Relaxed structures: Cs2SnSe3

The amount of Sr in Cs2SnSe3 was varied, by putting it in place of one Cs atom (7-fold site) in cells of 36 and 12 atoms. In each cell the atoms and the lattice relaxed.

Cs2SnSe3 (C2/m), relaxed in r2SCAN (VASP):
{"group": "C2/m", "cell": {"a": 14.889, "b": 7.582, "c": 10.68, "beta": 124.83}, "sites": [["Cs", "4i", 0.0842, 0, 0.8658], ["Cs", "4i", 0.1904, 0.5, 0.3163], ["Se", "4h", 0, 0.2459, 0.5], ["Se", "4i", 0.1136, 0.5, 0.9132], ["Se", "4i", 0.1981, 0, 0.2731], ["Sn", "4i", 0.1211, 0.5, 0.6876]]}

Cs2SnSe3 (C2/m), relaxed in PBEsol (VASP):
{"group": "C2/m", "cell": {"a": 14.738, "b": 7.426, "c": 10.533, "beta": 124.92}, "sites": [["Cs", "4i", 0.0853, 0, 0.8682], ["Cs", "4i", 0.1868, 0.5, 0.3156], ["Se", "4h", 0, 0.2392, 0.5], ["Se", "4i", 0.1155, 0.5, 0.9181], ["Se", "4i", 0.1953, 0, 0.2731], ["Sn", "4i", 0.1222, 0.5, 0.6884]]}

Sr substituting for Cs (7-fold site) in Cs2SnSe3 (C2/m), 8.33% Sr, spin-polarized, relaxed in r2SCAN (VASP):
36
Lattice="-6.1005 0 8.761 8.6731 0 8.6356 7.3868 11.2868 -0.0627" pbc="T T T"
Se 5.156 7.455 0.773
Se 1.26 0 2.077
Sn 3.642 7.56 2.726
Cs 0.895 3.759 2.781
Se 4.329 9.546 4.297
Se 4.674 2.007 4.378
Se 4.2 5.69 4.467
Cs 0.538 0 5.773
Sn 5.212 0 5.915
Cs 7.741 3.763 5.876
Sn 4.944 7.683 5.989
Se 7.388 7.535 6.321
Se 0.001 3.752 6.383
Cs 10.746 7.568 7.437
Cs 3.359 3.719 7.5
Se 3.622 0 7.836
Sr -4.088 0 7.873
Se 3.427 8.012 7.942
Se -1.178 0 8.987
Se 6.443 3.832 9.471
Cs 6.552 0 9.845
Cs -0.844 3.725 9.92
Cs 6.542 7.562 9.857
Se 2.487 3.74 11.03
Se 9.874 7.547 10.968
Sn -2.291 0 11.33
Cs 1.964 0 11.388
Sn 4.928 3.727 11.424
Cs 2.182 7.528 11.479
Se 5.615 1.741 12.995
Se 5.96 9.279 13.076
Se 5.487 5.596 13.165
Cs 9.027 7.523 14.574
Sn 6.23 3.604 14.688
Se 1.601 0 15.141
Se 4.714 3.274 16.64

Sr substituting for Cs (7-fold site) in Cs2SnSe3 (C2/m), 8.33% Sr, spin-polarized, relaxed in PBEsol (VASP):
36
Lattice="-6.0442 0 8.6277 8.5897 0 8.5018 7.317 11.0409 -0.063" pbc="T T T"
Se 5.107 7.308 0.718
Se 1.236 0 2.04
Cs 0.842 3.685 2.731
Sn 3.597 7.393 2.682
Se 4.617 2.017 4.296
Se 4.279 9.389 4.251
Se 4.182 5.494 4.385
Cs 0.549 0 5.69
Sn 5.159 0 5.833
Cs 7.693 3.672 5.785
Sn 4.908 7.496 5.906
Se 7.359 7.367 6.223
Se 0.042 3.674 6.286
Cs 10.636 7.394 7.345
Cs 3.319 3.647 7.408
Sr -4.028 0 7.732
Se 3.571 0 7.756
Se 3.388 7.815 7.861
Se -1.153 0 8.835
Se 6.38 3.733 9.283
Cs 6.504 0 9.679
Cs -0.834 3.648 9.742
Cs 6.483 7.392 9.679
Se 9.74 7.382 10.802
Se 2.423 3.659 10.865
Sn -2.268 0 11.172
Cs 1.907 0 11.212
Sn 4.87 3.648 11.246
Cs 2.115 7.356 11.295
Se 5.552 1.652 12.816
Se 5.455 5.547 12.95
Se 5.89 9.024 12.861
Cs 8.966 7.369 14.35
Sn 6.181 3.545 14.471
Se 1.609 0 14.901
Se 4.66 3.225 16.426

Sr substituting for Cs (7-fold site) in Cs2SnSe3 (C2/m), 25% Sr, spin-polarized, relaxed in r2SCAN (VASP):
12
Lattice="-0.069 -7.4192 -0.0193 7.2306 3.7818 -0.0924 1.2435 3.7402 8.6037" pbc="T T T"
Se 4.827 0.22 0.271
Cs 4.981 -3.625 1.224
Se 1.142 0.233 1.97
Sn 3.602 -0.19 2.483
Cs 0.66 -3.537 2.688
Se 4.377 1.73 4.137
Se 4.143 -2.214 4.965
Cs 7.673 3.768 5.593
Sn 4.901 -0.019 5.987
Se 7.396 0.066 6.32
Sr 3.226 3.686 7.594
Se 3.337 0.563 7.87

Sr substituting for Cs (7-fold site) in Cs2SnSe3 (C2/m), 25% Sr, spin-polarized, relaxed in PBEsol (VASP) (doubtful):
12
Lattice="-0.127 -7.2516 -0.085 7.3054 3.7512 -0.0543 1.2818 3.7419 8.352" pbc="T T T"
Se 4.755 0.299 0.194
Cs 5.04 -3.45 1.155
Se 1.133 0.065 1.904
Cs 0.494 -3.571 2.494
Sn 3.618 -0.087 2.48
Se 4.257 1.953 4.128
Se 4.334 -2.082 4.669
Cs 7.841 3.845 5.47
Sn 4.977 0.109 5.817
Se 7.481 0.255 6.086
Sr 3.278 3.633 7.309
Se 3.387 0.541 7.715
